Relaxed structures: FeTe2

Films of FeTe2 with (010) faces were cut to different thicknesses. Each has the bulk's composition, and bare surfaces. The in-plane lattice was held at the bulk's, and all atoms relaxed.

The (010) surface of FeTe2 (Pnnm), 9.2 Å film, relaxed in PBEsol (doubtful):
9
Lattice="3.8346 0 0 0 5.1731 0 0 0 20.8795" pbc="T T F"
Te 0 3.842 6.408
Fe 1.917 2.628 7.474
Te 0 1.14 8.164
Te 1.917 3.767 9.583
Fe 0 0 10.44
Te 1.917 1.406 11.297
Te 0 4.033 12.716
Fe 1.917 2.545 13.405
Te 0 1.331 14.471

The (010) surface of FeTe2 (Pnnm), 15.4 Å film, relaxed in PBEsol (doubtful):
15
Lattice="3.8346 0 0 0 5.1731 0 0 0 27.0404" pbc="T T F"
Te 0 3.861 6.394
Fe 1.917 2.636 7.468
Te 0 1.16 8.159
Te 1.917 3.772 9.572
Fe 0 5.164 10.435
Te 1.917 1.411 11.3
Te 0 3.999 12.651
Fe 1.917 2.587 13.52
Te 0 1.174 14.389
Te 1.917 3.762 15.741
Fe 0 0.01 16.605
Te 1.917 1.401 17.469
Te 0 4.013 18.881
Fe 1.917 2.537 19.572
Te 0 1.313 20.647

The (010) surface of FeTe2 (Pnnm), 18.5 Å film, relaxed in PBEsol (doubtful):
18
Lattice="3.8346 0 0 0 5.1731 0 0 0 30.1208" pbc="T T F"
Te 0 3.871 6.391
Fe 1.917 2.648 7.469
Te 0 1.172 8.156
Te 1.917 3.786 9.57
Fe 0 0.004 10.435
Te 1.917 1.423 11.297
Te 0 4.008 12.65
Fe 1.917 2.595 13.522
Te 0 1.187 14.385
Te 1.917 3.773 15.736
Fe 0 0.009 16.599
Te 1.917 1.421 17.471
Te 0 4.009 18.824
Fe 1.917 2.59 19.686
Te 0 1.199 20.551
Te 1.917 3.758 21.964
Fe 0 0.061 22.652
Te 1.917 1.285 23.73
